Relaxed structures: MgWN2

Biaxial strain was applied to MgWN2 in the (0001) plane. Positive strain is tensile. The atoms and the rest of the lattice relaxed, so that the only stress is the imposed one.

MgWN2 (P63/mmc), relaxed in HSE06 (VASP):
{"group": "P6_3/mmc", "cell": {"a": 2.9, "c": 10.542}, "sites": [["Mg", "2a", 0, 0, 0], ["N", "4f", "1/3", "2/3", 0.6276], ["W", "2c", "1/3", "2/3", 0.25]]}

MgWN2 (P63/mmc), -1% biaxial strain in the (0001) plane, relaxed in HSE06 (VASP):
{"group": "P6_3/mmc", "cell": {"a": 2.871, "c": 10.578}, "sites": [["Mg", "2a", 0, 0, 0], ["N", "4f", "1/3", "2/3", 0.6275], ["W", "2c", "1/3", "2/3", 0.25]]}

MgWN2 (P63/mmc), -1% biaxial strain in the (0001) plane, relaxed in PBEsol (Quantum ESPRESSO):
{"group": "P6_3/mmc", "cell": {"a": 2.875, "c": 10.593}, "sites": [["Mg", "2a", 0, 0, 0], ["N", "4f", "1/3", "2/3", 0.6273], ["W", "2c", "1/3", "2/3", 0.25]]}

MgWN2 (P63/mmc), -1% biaxial strain in the (0001) plane, relaxed in r2SCAN (VASP):
{"group": "P6_3/mmc", "cell": {"a": 2.884, "c": 10.599}, "sites": [["Mg", "2a", 0, 0, 0], ["N", "4f", "1/3", "2/3", 0.6265], ["W", "2c", "1/3", "2/3", 0.25]]}

MgWN2 (P63/mmc), +1% biaxial strain in the (0001) plane, relaxed in HSE06 (VASP):
{"group": "P6_3/mmc", "cell": {"a": 2.929, "c": 10.508}, "sites": [["Mg", "2a", 0, 0, 0], ["N", "4f", "1/3", "2/3", 0.6277], ["W", "2c", "1/3", "2/3", 0.25]]}

MgWN2 (P63/mmc), +1% biaxial strain in the (0001) plane, relaxed in PBEsol (Quantum ESPRESSO):
{"group": "P6_3/mmc", "cell": {"a": 2.933, "c": 10.518}, "sites": [["Mg", "2a", 0, 0, 0], ["N", "4f", "1/3", "2/3", 0.6276], ["W", "2c", "1/3", "2/3", 0.25]]}

MgWN2 (P63/mmc), +1% biaxial strain in the (0001) plane, relaxed in r2SCAN (VASP):
{"group": "P6_3/mmc", "cell": {"a": 2.942, "c": 10.529}, "sites": [["Mg", "2a", 0, 0, 0], ["N", "4f", "1/3", "2/3", 0.6268], ["W", "2c", "1/3", "2/3", 0.25]]}

MgWN2 (P63/mmc), +2% biaxial strain in the (0001) plane, relaxed in HSE06 (VASP):
{"group": "P6_3/mmc", "cell": {"a": 2.958, "c": 10.476}, "sites": [["Mg", "2a", 0, 0, 0], ["N", "4f", "1/3", "2/3", 0.6279], ["W", "2c", "1/3", "2/3", 0.25]]}

MgWN2 (P63/mmc), +2% biaxial strain in the (0001) plane, relaxed in PBEsol (Quantum ESPRESSO):
{"group": "P6_3/mmc", "cell": {"a": 2.962, "c": 10.483}, "sites": [["Mg", "2a", 0, 0, 0], ["N", "4f", "1/3", "2/3", 0.6278], ["W", "2c", "1/3", "2/3", 0.25]]}

MgWN2 (P63/mmc), +2% biaxial strain in the (0001) plane, relaxed in r2SCAN (VASP):
{"group": "P6_3/mmc", "cell": {"a": 2.971, "c": 10.497}, "sites": [["Mg", "2a", 0, 0, 0], ["N", "4f", "1/3", "2/3", 0.6269], ["W", "2c", "1/3", "2/3", 0.25]]}

MgWN2 (P63/mmc), +2% biaxial strain in the (0001) plane, other dimensions held, relaxed in HSE06 (VASP):
{"group": "P6_3/mmc", "cell": {"a": 2.958, "c": 10.542}, "sites": [["Mg", "2a", 0, 0, 0], ["N", "4f", "1/3", "2/3", 0.6283], ["W", "2c", "1/3", "2/3", 0.25]]}

MgWN2 (P63/mmc), +2% biaxial strain in the (0001) plane, other dimensions held, relaxed in PBEsol (Quantum ESPRESSO):
{"group": "P6_3/mmc", "cell": {"a": 2.962, "c": 10.555}, "sites": [["Mg", "2a", 0, 0, 0], ["N", "4f", "1/3", "2/3", 0.6282], ["W", "2c", "1/3", "2/3", 0.25]]}

MgWN2 (P63/mmc), +2% biaxial strain in the (0001) plane, other dimensions held, relaxed in r2SCAN (VASP):
{"group": "P6_3/mmc", "cell": {"a": 2.971, "c": 10.563}, "sites": [["Mg", "2a", 0, 0, 0], ["N", "4f", "1/3", "2/3", 0.6273], ["W", "2c", "1/3", "2/3", 0.25]]}
